Relaxed structures from a DFT study of P on O's site in MgO (Fm-3m)

They can include metastable forms and reference structures, such as a clean host or a free molecule. Learned potentials proposed many of the starting structures, and made any amorphous part.

A periodic cell (Mg80O79P, charge +1, atomic moments summing to 1.3 μB), relaxed in r2SCAN:
160
Lattice="-4.204 8.408 8.408 -8.408 8.408 -4.204 -4.204 -8.408 8.408" pbc="T T T"
O -6.312 6.233 -2.106
Mg -8.445 6.263 -2.105
O -8.459 8.356 -2.114
O -4.216 2.102 -0.005
Mg -2.144 2.099 -0.04
Mg -8.408 4.2 -0.002
O -6.31 4.195 0.006
Mg -4.212 4.201 0.001
O -8.405 6.301 -0.001
Mg -6.309 6.274 0.019
Mg -8.406 8.407 -0.008
O -10.512 2.097 2.034
Mg -6.311 0.005 2.113
O -4.217 -0.003 2.107
Mg -2.144 -0.038 2.098
Mg -8.389 2.102 2.075
O -6.309 2.103 2.107
Mg -4.223 2.102 2.098
O -2.172 2.097 2.093
Mg -10.508 4.223 2.074
O -8.413 4.199 2.105
Mg -6.31 4.204 2.107
O -4.215 4.208 2.1
O -10.506 6.308 2.1
Mg -8.408 6.306 2.102
O -6.31 6.304 2.103
Mg -10.506 8.409 2.096
O -8.403 8.413 2.099
Mg -6.308 8.389 2.13
O -10.507 10.509 2.097
Mg -8.427 10.511 2.129
Mg -10.505 12.608 2.091
Mg -10.551 2.058 3.963
O -2.1 -4.2 4.201
Mg -6.308 -2.093 4.215
O -4.205 -2.098 4.211
Mg -2.103 -2.1 4.204
O -10.521 -0.054 4.151
Mg -8.417 -0.001 4.206
O -6.311 0.009 4.218
Mg -4.205 -0.001 4.208
O -2.103 0.003 4.2
O -8.412 2.102 4.212
Mg -6.279 2.104 4.191
O -4.204 2.102 4.204
Mg -2.129 2.1 4.216
O -10.51 4.201 4.209
Mg -8.409 4.205 4.212
O -6.305 4.201 4.208
Mg -4.203 4.206 4.2
O -12.605 6.306 4.209
Mg -10.508 6.338 4.185
O -8.411 6.311 4.205
Mg -6.305 6.305 4.204
O -4.203 6.302 4.196
Mg -12.604 8.411 4.203
O -10.506 8.417 4.197
Mg -8.408 8.412 4.205
O -6.308 8.404 4.207
O -12.6 10.51 4.209
Mg -10.51 10.51 4.205
O -8.414 10.511 4.207
Mg -12.605 12.608 4.202
O -10.507 12.6 4.196
Mg -6.305 -4.203 6.308
O -4.198 -4.205 6.306
Mg -8.391 -2.133 6.308
O -6.304 -2.102 6.312
Mg -4.2 -2.104 6.308
Mg -10.552 -0.244 6.263
O -8.412 0.004 6.307
Mg -6.275 -0.018 6.311
O -4.193 -0.004 6.308
Mg -12.854 2.06 6.261
P -10.51 2.102 6.306
O -6.236 2.107 6.315
Mg -4.185 2.103 6.31
O -12.608 4.201 6.304
Mg -6.264 4.242 6.31
O -4.191 4.207 6.301
O -8.357 4.256 6.318
Mg -10.468 4.448 6.349
Mg -12.629 6.338 6.304
Mg -8.371 6.349 6.309
O -6.29 6.32 6.305
Mg -4.198 6.305 6.297
O -10.505 6.379 6.31
O -12.614 8.416 6.302
Mg -10.508 8.431 6.306
O -8.404 8.419 6.306
Mg -6.304 8.409 6.301
Mg -12.605 10.51 6.312
O -10.51 10.51 6.306
Mg -8.415 10.51 6.3
O -12.616 12.601 6.306
Mg -10.512 12.589 6.305
O -8.406 12.604 6.309
Mg -8.165 2.144 6.351
O -4.256 -6.317 8.355
O -6.312 -4.205 8.41
Mg -4.203 -4.21 8.409
O -8.415 -2.102 8.403
Mg -6.306 -2.102 8.408
O -10.51 0.003 8.403
Mg -8.409 0.006 8.407
O -6.301 0.001 8.405
O -12.607 2.102 8.4
Mg -6.264 2.105 8.447
Mg -12.603 4.205 8.406
Mg -8.39 4.223 8.427
O -6.293 4.206 8.412
O -12.608 6.31 8.401
Mg -10.508 6.349 8.447
O -8.408 6.319 8.413
Mg -6.306 6.306 8.408
O -4.205 6.293 8.403
Mg -12.612 8.411 8.402
O -10.513 8.42 8.416
Mg -8.415 8.412 8.41
O -6.319 8.407 8.404
Mg -4.222 8.389 8.389
O -12.606 10.51 8.405
Mg -10.51 10.51 8.407
O -8.357 2.113 8.461
O -10.499 4.258 8.461
Mg -10.469 2.146 8.649
Mg -6.337 -4.186 10.504
Mg -8.412 -2.1 10.507
O -6.308 -2.102 10.503
O -8.414 0.001 10.51
Mg -6.307 -0.001 10.508
Mg -8.374 2.105 10.549
O -6.292 2.101 10.524
O -12.608 4.2 10.513
O -8.409 4.207 10.524
Mg -6.308 4.203 10.515
O -14.709 6.288 10.488
Mg -12.612 6.306 10.51
O -10.515 6.324 10.531
Mg -8.414 6.307 10.519
O -6.322 6.292 10.511
Mg -14.715 8.369 10.467
O -12.616 8.412 10.507
O -10.508 2.107 10.579
Mg -10.51 4.244 10.552
O -6.301 -4.213 12.598
Mg -6.304 -2.111 12.601
Mg -8.41 -0.007 12.607
O -6.306 -0.009 12.599
Mg -10.517 2.104 12.625
O -8.408 2.102 12.612
Mg -6.299 2.1 12.599
Mg -12.612 4.201 12.617
O -10.51 4.213 12.625
Mg -8.406 4.211 12.616
Mg -14.716 6.263 12.573
O -12.616 6.302 12.618
O -8.407 -0.003 14.7
O -10.524 2.103 14.7
Mg -8.442 2.099 14.676

A periodic cell (Mg80O79P, charge +3), relaxed in r2SCAN:
160
Lattice="-4.204 8.408 8.408 -8.408 8.408 -4.204 -4.204 -8.408 8.408" pbc="T T T"
O -6.3 6.149 -2.096
O -8.617 8.385 -2.108
Mg -8.599 6.127 -2.011
O -4.22 2.102 0.006
Mg -2.162 2.118 -0.01
O -10.503 4.216 0.007
Mg -8.403 4.167 0.026
O -6.307 4.184 0.013
Mg -4.208 4.188 0.01
Mg -6.293 6.231 -0.016
O -8.388 6.324 -0.008
Mg -8.488 8.408 -0.02
Mg -6.307 0.005 2.106
O -4.236 -0.001 2.119
Mg -2.2 -0.018 2.1
O -10.501 2.11 2.06
Mg -8.389 2.101 2.076
O -6.318 2.1 2.129
Mg -4.229 2.106 2.108
O -2.151 2.103 2.098
Mg -10.502 4.213 2.092
O -8.405 4.199 2.116
Mg -6.306 4.199 2.109
O -4.214 4.209 2.102
O -10.498 6.299 2.112
Mg -8.397 6.31 2.099
O -6.3 6.34 2.066
Mg -10.508 8.405 2.102
O -8.367 8.415 2.056
O -10.486 10.498 2.078
Mg -8.406 10.503 2.118
Mg -10.49 12.566 2.051
Mg -6.291 8.418 2.185
O -10.508 -0.023 3.994
Mg -10.501 2.069 4.042
Mg -8.422 0.002 4.13
Mg -6.314 -2.087 4.234
O -4.224 -2.093 4.232
Mg -2.144 -2.103 4.236
Mg -4.216 0.003 4.221
O -2.127 -0.001 4.213
O -12.569 2.072 4.242
Mg -6.287 2.106 4.209
O -4.211 2.105 4.215
Mg -2.135 2.093 4.201
Mg -12.596 4.192 4.215
Mg -8.402 4.215 4.204
O -6.31 4.205 4.217
Mg -4.2 4.202 4.197
O -12.593 6.29 4.213
Mg -10.497 6.323 4.196
O -8.399 6.305 4.202
Mg -6.302 6.303 4.201
O -4.201 6.297 4.192
Mg -12.579 8.406 4.218
O -10.494 8.407 4.19
Mg -8.412 8.408 4.199
O -6.311 8.405 4.206
O -12.586 10.509 4.209
Mg -10.495 10.491 4.2
O -8.396 10.498 4.204
Mg -12.587 12.592 4.213
O -10.49 12.563 4.173
O -6.349 0.013 4.259
O -8.448 2.085 4.287
O -10.495 4.143 4.257
O -12.512 14.81 4.296
Mg -11.209 -0.683 5.602
Mg -6.303 -4.204 6.321
O -4.197 -4.204 6.327
Mg -8.425 -2.176 6.325
O -6.341 -2.064 6.33
Mg -4.199 -2.105 6.326
Mg -6.212 0.016 6.336
O -4.185 -0.001 6.32
Mg -12.777 2.066 6.305
O -6.24 2.124 6.332
Mg -4.173 2.108 6.316
O -12.552 4.136 6.307
O -8.407 4.234 6.33
O -4.176 4.226 6.319
Mg -6.24 4.257 6.315
Mg -10.489 4.353 6.317
Mg -12.603 6.318 6.302
O -10.499 6.335 6.3
Mg -8.392 6.337 6.308
O -6.281 6.317 6.322
Mg -4.186 6.31 6.266
O -12.594 8.405 6.308
Mg -10.5 8.415 6.304
O -8.412 8.411 6.295
Mg -6.35 8.413 6.261
Mg -12.595 10.495 6.319
O -10.504 10.497 6.305
Mg -8.411 10.502 6.308
Mg -10.509 12.546 6.307
O -12.632 12.569 6.316
O -8.399 12.591 6.314
Mg -8.177 2.282 6.367
O -8.468 0.166 6.474
P -10.02 0.743 6.792
Mg -4.399 8.481 8.209
O -10.342 0.165 8.343
O -6.297 -4.212 8.418
O -8.411 -2.07 8.405
Mg -6.281 -2.119 8.417
O -6.26 0.004 8.424
O -12.528 2.079 8.359
O -14.695 4.176 8.384
Mg -12.602 4.204 8.394
O -10.484 4.229 8.397
O -6.268 4.237 8.417
Mg -8.369 4.255 8.45
O -12.594 6.292 8.387
Mg -10.5 6.337 8.417
O -8.411 6.317 8.415
Mg -6.331 6.318 8.417
O -14.701 8.396 8.393
Mg -12.588 8.406 8.399
O -10.505 8.411 8.412
Mg -8.433 8.414 8.401
O -6.363 8.415 8.379
Mg -14.697 10.514 8.406
O -12.601 10.502 8.412
Mg -10.507 10.501 8.414
Mg -6.236 2.126 8.459
O -8.318 2.152 8.489
Mg -8.235 0 8.575
Mg -10.449 2.28 8.634
O -14.694 6.265 10.444
Mg -14.705 8.387 10.417
Mg -6.323 -4.205 10.507
Mg -8.405 -2.117 10.522
O -6.292 -2.115 10.503
O -8.397 0.003 10.544
Mg -6.255 -0.004 10.547
O -6.286 2.096 10.534
O -12.59 4.195 10.501
O -8.419 4.213 10.534
Mg -6.338 4.172 10.531
Mg -12.582 6.302 10.465
O -10.515 6.315 10.528
Mg -8.433 6.31 10.532
O -6.366 6.278 10.523
O -12.598 8.407 10.49
O -10.494 2.113 10.569
Mg -8.368 2.122 10.569
Mg -10.503 4.251 10.573
Mg -14.62 6.123 12.416
Mg -6.292 -2.123 12.584
Mg -8.401 -0.003 12.606
Mg -10.505 2.11 12.637
O -8.4 2.112 12.618
Mg -12.586 4.164 12.62
O -10.51 4.218 12.64
Mg -8.409 4.219 12.632
O -12.62 6.323 12.634
O -8.43 0.004 14.657
O -10.498 2.103 14.726
Mg -8.41 2.124 14.666

A periodic cell (Mg80O79P, atomic moments summing to 0.6 μB), relaxed in r2SCAN:
160
Lattice="-4.204 8.408 8.408 -8.408 8.408 -4.204 -4.204 -8.408 8.408" pbc="T T T"
O -6.302 6.245 -2.108
Mg -8.427 6.285 -2.105
O -8.44 8.375 -2.112
O -4.211 2.102 -0.01
Mg -2.135 2.103 -0.04
O -10.505 4.209 -0.002
Mg -8.406 4.203 0
O -6.307 4.197 0.003
Mg -4.21 4.203 -0.001
Mg -10.505 6.313 -0.004
O -8.404 6.301 -0.003
Mg -6.306 6.285 0.019
Mg -8.393 8.423 -0.017
O -10.51 2.097 2.046
Mg -6.304 0.004 2.111
O -4.206 0 2.101
Mg -2.121 -0.019 2.096
Mg -8.385 2.1 2.086
O -6.295 2.103 2.097
Mg -4.215 2.104 2.097
O -2.16 2.107 2.091
Mg -10.507 4.224 2.082
O -8.408 4.202 2.099
Mg -6.311 4.203 2.11
O -4.215 4.208 2.102
O -10.505 6.316 2.091
Mg -8.408 6.306 2.102
O -6.311 6.296 2.112
Mg -10.505 8.409 2.094
O -8.408 8.41 2.105
Mg -6.309 8.389 2.121
O -10.521 10.509 2.107
Mg -8.431 10.512 2.118
Mg -10.512 12.608 2.092
Mg -10.547 2.06 4.001
O -10.509 -0.078 4.127
Mg -6.301 -2.097 4.21
O -4.198 -2.099 4.205
Mg -8.405 -0.005 4.205
O -6.292 0.002 4.207
Mg -4.2 -0.002 4.203
O -2.104 0.004 4.198
O -8.374 2.094 4.175
Mg -6.286 2.1 4.191
O -4.204 2.102 4.204
Mg -2.122 2.104 4.217
O -10.516 4.236 4.175
Mg -8.423 4.19 4.221
O -6.304 4.2 4.21
Mg -4.208 4.206 4.205
O -2.115 4.202 4.2
Mg -10.51 6.328 4.185
O -8.411 6.311 4.207
Mg -6.311 6.3 4.208
O -4.21 6.303 4.203
Mg -12.606 8.41 4.205
O -10.509 8.415 4.201
Mg -8.41 8.409 4.204
O -6.311 8.403 4.206
O -12.605 10.51 4.213
Mg -10.514 10.51 4.204
O -8.418 10.51 4.203
Mg -12.61 12.61 4.204
O -10.512 12.602 4.199
Mg -6.3 -4.207 6.303
O -4.198 -4.204 6.295
Mg -8.372 -2.137 6.305
O -6.281 -2.124 6.307
Mg -4.194 -2.107 6.305
Mg -10.47 -0.205 6.264
O -8.33 -0.078 6.307
Mg -6.271 -0.036 6.31
O -4.193 -0.004 6.306
Mg -12.816 2.142 6.263
P -10.51 2.102 6.306
Mg -8.205 2.063 6.348
O -6.248 2.097 6.317
Mg -4.194 2.101 6.311
O -8.376 4.238 6.316
Mg -6.287 4.223 6.311
O -4.202 4.204 6.306
O -12.69 4.283 6.305
Mg -10.55 4.41 6.348
Mg -12.648 6.341 6.306
Mg -8.389 6.327 6.309
O -6.298 6.314 6.307
Mg -4.204 6.305 6.302
O -10.514 6.367 6.312
O -12.614 8.417 6.308
Mg -10.51 8.423 6.307
O -8.408 8.414 6.305
Mg -6.305 8.407 6.302
Mg -12.606 10.511 6.315
O -10.51 10.51 6.306
Mg -8.415 10.509 6.296
O -12.612 12.606 6.307
Mg -10.51 12.597 6.305
O -8.406 12.603 6.303
O -4.28 -6.307 8.328
O -6.322 -4.201 8.401
Mg -4.207 -4.203 8.407
O -8.41 -2.113 8.41
Mg -6.306 -2.102 8.408
O -4.202 -2.091 8.406
O -10.503 -0.031 8.437
Mg -8.405 -0.001 8.409
O -6.29 -0.003 8.415
O -12.646 2.11 8.437
Mg -6.274 2.102 8.448
Mg -12.614 4.209 8.407
Mg -8.406 4.206 8.415
O -6.295 4.207 8.413
O -12.616 6.322 8.411
Mg -10.51 6.341 8.446
O -8.405 6.318 8.411
Mg -6.306 6.306 8.408
O -4.206 6.294 8.405
Mg -12.611 8.411 8.409
O -10.508 8.418 8.413
Mg -8.409 8.41 8.408
O -6.317 8.406 8.402
Mg -4.206 8.406 8.401
Mg -14.705 10.51 8.403
O -12.602 10.51 8.409
Mg -10.506 10.511 8.407
O -8.332 2.103 8.487
O -10.51 4.282 8.485
Mg -10.472 2.144 8.611
Mg -6.341 -4.168 10.505
Mg -8.418 -2.096 10.511
O -6.331 -2.08 10.509
O -8.414 0 10.521
Mg -6.312 0.003 10.512
Mg -8.376 2.104 10.543
O -6.285 2.103 10.536
O -12.617 4.204 10.518
Mg -10.511 4.242 10.543
O -8.405 4.21 10.527
Mg -6.306 4.206 10.514
O -14.715 6.283 10.486
Mg -12.612 6.306 10.51
O -10.509 6.329 10.534
Mg -8.407 6.307 10.514
O -6.313 6.298 10.51
Mg -14.713 8.37 10.476
O -12.607 8.408 10.501
O -10.511 2.108 10.566
Mg -6.31 -2.108 12.606
Mg -8.412 -0.007 12.61
O -6.307 -0.004 12.607
Mg -10.519 2.103 12.617
O -8.408 2.102 12.612
Mg -12.613 4.201 12.611
O -10.509 4.209 12.617
Mg -8.404 4.211 12.614
Mg -14.713 6.271 12.574
O -12.608 6.291 12.609
O -8.411 -0.006 14.697
O -10.531 2.101 14.688
Mg -8.44 2.1 14.68

A periodic cell (Mg80O79P, charge +2, atomic moments summing to 0.6 μB), relaxed in r2SCAN:
160
Lattice="-4.204 8.408 8.408 -8.408 8.408 -4.204 -4.204 -8.408 8.408" pbc="T T T"
O -4.2 4.192 -2.089
O -6.31 6.18 -2.1
Mg -8.456 6.254 -2.11
O -8.452 8.372 -2.142
Mg -8.458 8.464 -0.053
O -4.216 2.099 0.001
Mg -2.143 2.101 -0.023
O -10.498 4.214 0.008
Mg -8.419 4.179 0
O -6.315 4.162 0.009
Mg -4.208 4.183 0
Mg -6.312 6.142 -0.013
O -8.357 6.351 -0.015
Mg -6.303 0.006 2.109
O -4.211 0 2.106
Mg -2.146 -0.024 2.089
O -10.505 2.097 2.081
Mg -8.394 2.096 2.085
O -6.31 2.101 2.107
Mg -4.226 2.103 2.099
O -2.176 2.111 2.097
Mg -10.501 4.208 2.1
O -8.408 4.21 2.103
Mg -6.315 4.19 2.113
O -4.231 4.226 2.09
O -10.489 6.307 2.108
Mg -8.403 6.32 2.094
O -6.315 6.362 2.052
Mg -10.51 8.409 2.1
O -8.356 8.43 2.059
O -10.514 10.507 2.106
Mg -10.516 12.603 2.083
Mg -8.451 10.523 2.153
Mg -6.312 8.428 2.269
O -10.513 -0.088 4.095
Mg -10.509 2.038 4.067
Mg -6.298 -2.083 4.229
O -4.197 -2.097 4.221
Mg -2.105 -2.097 4.209
Mg -8.381 -0.01 4.175
O -6.296 0.01 4.211
Mg -4.201 0.002 4.205
O -2.101 0.009 4.198
O -12.617 2.096 4.216
O -8.405 2.098 4.215
Mg -6.27 2.103 4.181
O -4.205 2.111 4.202
Mg -2.145 2.118 4.221
Mg -12.606 4.207 4.215
Mg -8.413 4.207 4.21
O -6.312 4.212 4.203
Mg -4.211 4.217 4.196
O -2.118 4.214 4.189
O -12.598 6.305 4.213
Mg -10.503 6.321 4.207
O -8.406 6.312 4.203
Mg -6.312 6.302 4.222
O -4.223 6.321 4.184
Mg -12.6 8.412 4.203
O -10.496 8.41 4.197
Mg -8.418 8.414 4.234
O -6.312 8.407 4.248
O -12.604 10.509 4.211
Mg -10.518 10.503 4.211
O -8.414 10.508 4.222
O -10.51 12.587 4.19
O -12.606 14.7 4.201
O -10.505 4.147 4.272
Mg -10.526 -0.376 6.025
Mg -6.295 -4.201 6.325
O -4.186 -4.205 6.327
Mg -8.37 -2.147 6.301
O -6.296 -2.105 6.323
Mg -4.19 -2.103 6.317
O -8.371 -0.026 6.266
Mg -6.261 -0.017 6.299
O -4.189 -0.003 6.307
Mg -12.86 2.139 6.274
Mg -8.163 2.143 6.28
O -6.236 2.112 6.307
Mg -4.188 2.104 6.311
O -12.618 4.205 6.317
O -8.401 4.205 6.319
Mg -6.266 4.237 6.312
O -4.197 4.211 6.299
Mg -12.625 6.333 6.306
O -10.506 6.337 6.315
Mg -8.393 6.329 6.317
O -6.304 6.309 6.312
Mg -4.208 6.306 6.293
O -12.614 8.412 6.299
Mg -10.511 8.416 6.312
O -8.409 8.411 6.315
Mg -6.312 8.407 6.319
Mg -12.61 10.503 6.313
O -10.514 10.498 6.307
Mg -8.416 10.504 6.315
O -12.62 12.597 6.312
Mg -10.515 12.555 6.292
Mg -10.508 4.352 6.376
P -10.51 1.774 6.638
O -10.511 0.526 7.89
O -6.317 -4.196 8.42
O -8.468 -2.052 8.388
Mg -6.301 -2.092 8.407
O -6.302 0.012 8.4
Mg -8.361 0.06 8.353
Mg -6.263 2.119 8.438
O -12.651 2.15 8.437
O -8.366 2.152 8.447
Mg -12.644 4.245 8.42
Mg -8.375 4.246 8.429
O -6.294 4.212 8.413
Mg -4.204 4.194 8.406
O -12.623 6.322 8.402
O -8.402 6.319 8.418
Mg -6.306 6.307 8.41
Mg -10.51 6.358 8.445
Mg -12.616 8.412 8.401
O -10.513 8.416 8.415
Mg -8.416 8.411 8.412
O -6.317 8.409 8.407
Mg -4.237 8.394 8.376
Mg -14.706 10.509 8.412
O -12.614 10.503 8.41
Mg -10.514 10.495 8.41
O -10.509 4.322 8.502
Mg -10.504 2.393 8.788
Mg -6.354 -4.165 10.508
Mg -8.428 -2.077 10.492
O -6.328 -2.082 10.493
O -8.47 0.027 10.463
Mg -6.305 0.008 10.502
O -6.301 2.102 10.524
O -12.607 4.207 10.525
O -8.414 4.211 10.536
Mg -6.308 4.204 10.522
O -14.717 6.282 10.469
Mg -12.614 6.314 10.504
O -10.513 6.342 10.547
Mg -8.408 6.316 10.527
O -6.315 6.297 10.518
Mg -14.714 8.377 10.464
O -12.611 8.409 10.5
O -10.512 2.11 10.64
Mg -8.365 2.119 10.564
Mg -10.51 4.311 10.615
Mg -14.716 6.211 12.508
Mg -6.32 -2.097 12.595
Mg -8.407 0.005 12.631
O -6.322 -0.001 12.592
O -8.401 2.105 12.629
Mg -12.613 4.198 12.629
Mg -8.395 4.216 12.637
O -12.62 6.296 12.616
Mg -10.512 2.125 12.673
O -10.506 4.223 12.651
O -8.413 0 14.71
O -10.509 2.107 14.73
Mg -8.415 2.103 14.709

A periodic cell (Mg80O79P, charge +5), relaxed in r2SCAN:
160
Lattice="-4.204 8.408 8.408 -8.408 8.408 -4.204 -4.204 -8.408 8.408" pbc="T T T"
Mg -8.505 6.191 -2.091
O -6.292 6.201 -2.086
O -8.447 8.429 -2.093
O -4.205 2.091 0.011
Mg -2.132 2.097 -0.003
Mg -4.197 4.147 0.017
Mg -8.419 4.171 -0.005
O -6.31 4.157 0.005
Mg -6.308 6.141 0.008
O -8.365 6.34 -0.027
Mg -8.531 8.404 -0.004
Mg -8.392 2.107 2.047
O -4.223 -0.004 2.121
Mg -2.161 -0.015 2.097
O -10.502 2.104 2.063
O -6.309 2.092 2.102
Mg -4.207 2.091 2.092
O -2.144 2.1 2.105
Mg -10.506 4.216 2.07
O -8.405 4.214 2.085
Mg -6.308 4.179 2.101
O -4.22 4.194 2.115
O -10.487 6.298 2.1
Mg -8.4 6.321 2.081
O -6.294 6.339 2.067
Mg -10.51 8.396 2.107
O -8.356 8.427 2.055
O -10.5 10.502 2.1
Mg -10.503 12.597 2.091
Mg -8.487 10.496 2.209
Mg -6.307 8.399 2.257
Mg -10.504 2.106 4.021
Mg -8.404 -0.004 4.084
Mg -6.207 2.089 4.122
Mg -8.414 4.29 4.122
Mg -6.308 -2.084 4.241
O -4.218 -2.108 4.216
Mg -2.125 -2.115 4.207
O -10.495 0.02 4.175
Mg -4.19 -0.012 4.206
O -2.119 -0.007 4.201
O -8.43 2.094 4.174
O -4.194 2.097 4.209
Mg -2.143 2.105 4.211
Mg -12.588 4.19 4.215
O -6.327 4.185 4.232
Mg -4.195 4.198 4.215
O -12.587 6.291 4.213
Mg -10.497 6.34 4.191
O -8.396 6.322 4.192
Mg -6.303 6.308 4.23
O -4.211 6.298 4.217
Mg -12.556 8.397 4.218
O -10.486 8.409 4.195
Mg -8.409 8.408 4.237
O -6.302 8.403 4.247
O -12.574 10.504 4.209
Mg -10.504 10.495 4.227
O -8.402 10.499 4.229
Mg -12.583 12.598 4.211
O -10.488 12.586 4.197
O -12.586 14.723 4.237
O -6.349 0.019 4.263
O -12.546 2.084 4.266
O -10.482 4.155 4.257
Mg -10.834 -0.401 5.991
Mg -8.019 2.436 5.992
Mg -6.288 -4.228 6.329
O -4.19 -4.204 6.333
Mg -8.398 -2.261 6.316
O -6.341 -2.065 6.339
Mg -4.174 -2.115 6.314
Mg -6.154 -0.008 6.318
O -4.165 -0.011 6.314
Mg -12.796 2.106 6.302
O -6.214 2.092 6.327
Mg -4.145 2.105 6.308
O -12.556 4.155 6.322
O -4.177 4.214 6.321
O -8.431 4.253 6.319
Mg -6.198 4.298 6.325
Mg -10.511 4.401 6.301
Mg -12.61 6.339 6.305
O -6.292 6.316 6.329
Mg -4.184 6.315 6.309
O -10.505 6.358 6.304
Mg -8.393 6.366 6.306
O -12.608 8.414 6.304
Mg -10.499 8.425 6.314
O -8.4 8.413 6.316
Mg -6.314 8.413 6.318
Mg -12.591 10.498 6.318
O -10.507 10.495 6.311
Mg -8.408 10.491 6.326
Mg -10.513 12.539 6.305
O -12.633 12.579 6.3
O -8.397 12.568 6.322
O -8.592 0.175 6.47
P -9.568 1.157 7.238
O -10.356 0.193 8.217
O -8.601 1.95 8.211
Mg -4.28 8.417 8.339
O -6.286 -4.223 8.427
Mg -6.232 -2.175 8.413
O -8.422 -2.145 8.403
O -6.271 0.008 8.4
O -12.641 2.095 8.379
Mg -6.155 2.1 8.419
O -10.502 4.245 8.382
O -6.345 4.163 8.394
Mg -12.684 4.284 8.396
Mg -8.411 4.338 8.414
O -12.615 6.314 8.397
O -8.414 6.334 8.416
Mg -6.313 6.325 8.418
Mg -10.517 6.366 8.422
Mg -12.602 8.413 8.406
O -10.514 8.413 8.415
Mg -8.418 8.419 8.413
O -6.311 8.412 8.42
Mg -14.708 10.511 8.413
O -12.623 10.503 8.393
Mg -10.507 10.49 8.405
Mg -8.152 -0.265 8.663
Mg -10.822 2.424 8.799
Mg -6.335 -4.203 10.512
O -6.313 -2.1 10.497
O -8.426 0.008 10.543
O -6.36 2.082 10.467
O -12.579 4.184 10.499
O -8.438 4.16 10.476
Mg -6.334 4.178 10.509
O -14.696 6.295 10.502
Mg -12.605 6.309 10.494
O -10.518 6.322 10.535
Mg -8.418 6.325 10.527
O -6.329 6.287 10.51
Mg -14.712 8.395 10.464
O -12.613 8.408 10.492
Mg -10.504 8.408 10.496
Mg -8.415 -2.172 10.578
Mg -6.243 0 10.572
O -10.498 2.091 10.609
Mg -10.502 4.298 10.627
Mg -8.41 2.1 10.666
Mg -14.694 6.197 12.527
O -6.309 -4.201 12.604
Mg -6.313 -2.096 12.613
O -6.31 -0.002 12.61
Mg -12.602 4.174 12.633
Mg -8.405 4.213 12.649
O -6.311 4.205 12.596
Mg -8.402 -0.011 12.658
Mg -10.516 2.107 12.686
O -8.408 2.104 12.651
O -10.509 4.22 12.653
O -12.626 6.338 12.662
O -8.397 0.001 14.723
O -10.49 2.097 14.746
Mg -8.409 2.107 14.707
